Crystal record: Cs2OsCl2Br4 (I4/mmm)

Cs2OsCl2Br4 was modelled from Cs2RuCl2Br4 (I4/mmm) by replacing Ru by Os.

Method
The geometry is from r2SCAN (VASP, 450 eV cutoff) under symmetry constraints. Single-point runs followed with the hybrid HSE06 (VASP). Values from PBEsol (VASP) and the machine-learned potential SevenNet-0 follow a separate relaxation.

Computing times, on virtual CPUs of a shared Intel Xeon server
Method | k-points | One run
r2SCAN (VASP) | 6×6×6 | not given
r2SCAN (GPAW) | 6×6×6 | 9.8 min on 8 CPUs
PBEsol (VASP) | 6×6×6 | not given
v2-sregTM (VASP) | 6×6×6 | not given
HSE06 (VASP) | 3×3×3 | not given
SevenNet-0 | n/a | under 1 s on 1 CPU
One run is the wall time to compute the 9-atom cell from scratch, at fixed geometry with those k-points, plus any analysis of its bands, orbitals and charges, which differs between methods.

Spin-orbit coupling is left out of the properties listed below, though the crystal holds Os. The formation energy's elemental references include the Br2 molecule. The density of states is a broadened average over interpolated bands, and can be 20% or more from the value at the Fermi level itself. Bulk Cs2OsCl2Br4 was computed with parallel spins. At its relaxed geometry under PBEsol, one antiparallel start ends about 35 meV per magnetic atom higher, and no other order was tried.

Structure
The crystal is tetragonal, I4/mmm (No. 139), with a = 7.643 Å, c = 10.436 Å. Its sites are Cl 4e (0, 0, 0.2222); Br 8h (0.233, 0.233, 0); Os 2a (0, 0, 0); Cs 4d (0, 1/2, 1/4).

Stability
At 0 K, SevenNet-0 finds no imaginary vibration in a supercell of 72 atoms.

Properties
Band gap (eV): r2SCAN gives 0.20, HSE06 gives 1.34, PBEsol gives 0.00
Formation energy (eV/atom): r2SCAN gives −1.332, PBEsol gives −1.148, SevenNet-0 gives −1.161
Spin moment per atom (μB): r2SCAN gives 0.22, HSE06 gives 0.22, PBEsol gives 0.22
Volume per atom (Å³): r2SCAN gives 33.87, PBEsol gives 31.62, SevenNet-0 gives 36.41
Bulk modulus (GPa): SevenNet-0 gives 7
Density of states at E_F (states/eV per atom): PBEsol gives 0.66

The r2SCAN gap is so narrow that the bands may be crossed or inverted. v2-sregTM in the program VASP disagrees on the density of states at E_F, giving 0.44 states/eV per atom.